Relaxed structures: WGeSi

In WGeSi, one Si atom in 8 was replaced by Ni or As. All runs used one cell of 24 atoms, in which the atoms and the lattice relaxed.

Ni substituting for Si in WGeSi (P4/nmm), 1 in 8, relaxed in PBEsol (Quantum ESPRESSO):
{"group": "I4mm", "cell": {"a": 6.471, "c": 16.167}, "sites": [["Ge", "2a", 0, 0, 0.1932], ["Ge", "2a", 0, 0, 0.7069], ["Ge", "4b", 0, 0.5, 0.2049], ["Ge", "8c", 0.2463, 0.2463, 0.2959], ["Ni", "2a", 0, 0, 0.0351], ["Si", "2a", 0, 0, 0.5378], ["Si", "4b", 0, 0.5, 0.0408], ["Si", "8c", 0.239, 0.239, 0.9627], ["W", "2a", 0, 0, 0.3796], ["W", "2a", 0, 0, 0.8759], ["W", "4b", 0, 0.5, 0.3798], ["W", "8c", 0.2445, 0.2445, 0.6216]]}

As substituting for Si in WGeSi (P4/nmm), 1 in 8, relaxed in PBEsol (Quantum ESPRESSO):
{"group": "I4mm", "cell": {"a": 6.519, "c": 16.104}, "sites": [["As", "2a", 0, 0, 0.0404], ["Ge", "2a", 0, 0, 0.2077], ["Ge", "2a", 0, 0, 0.7049], ["Ge", "4b", 0, 0.5, 0.2043], ["Ge", "8c", 0.2487, 0.2487, 0.7957], ["Si", "2a", 0, 0, 0.5411], ["Si", "4b", 0, 0.5, 0.0401], ["Si", "8c", 0.2445, 0.2445, 0.4586], ["W", "2a", 0, 0, 0.3788], ["W", "2a", 0, 0, 0.8788], ["W", "4b", 0, 0.5, 0.3799], ["W", "8c", 0.2493, 0.2493, 0.6206]]}
